Orthorhombic LiFeH4 from first principles

This crystal was modelled from LiFeF4 (Cmmm) by replacing F by H.

We optimised the atoms and lattice with plane-wave PBE in VASP, keeping the symmetry. We then ran LAK (VASP) on the result. For comparison we relaxed it with WC (GPAW).

Computing times, on virtual CPUs of a shared server
Method | k-points | One run
PBE (VASP) | 7×7×11 | not given
WC (GPAW) | 7×7×11 | 65 s on 2 CPUs
LAK (VASP) | 7×7×11 | not given
One run is the wall time to compute the 6-atom cell from scratch, at fixed geometry with those k-points, plus any analysis of its bands, orbitals and charges, which differs between methods.

A machine-learned potential finds that this structure, once disturbed, distorts and gains at least 58 meV per atom. The density of states is a broadened average over interpolated bands, and can be 20% or more from the value at the Fermi level itself. Bulk LiFeH4 was computed with parallel spins. At its relaxed geometry under PBE, the lower of two antiparallel starts ends within 15 meV per magnetic atom, so the true order is left open.

The crystal is orthorhombic (Cmmm). Its primitive cell in JSON:
{"lattice_angstrom": [[2.8197, -3.2195, 0.0], [2.8197, 3.2195, 0.0], [0.0, 0.0, 2.53]], "species": ["Li", "H", "H", "H", "H", "Fe"], "fractional": [[0.0, 0.0, 0.5], [0.7793, 0.7793, 0.0], [0.6688, 0.3312, 0.5], [0.2207, 0.2207, 0.0], [0.3312, 0.6688, 0.5], [0.5, 0.5, 0.0]]}

Property | PBE | LAK | WC
Formation energy (eV/atom) | 0.070 | n/a | 0.035
Spin moment per atom (μB) | 0.28 | 0.32 | 0.28
Volume per atom (Å³) | 7.66 | n/a | 7.33
Density of states at E_F (states/eV per atom) | 0.46 | 0.38 | 0.43

It has no band gap in PBE, and the states at the Fermi level are mainly Fe d.

At 0 K, PBE finds a vibration that is very soft or unstable. In PBE it is unstable against its elements.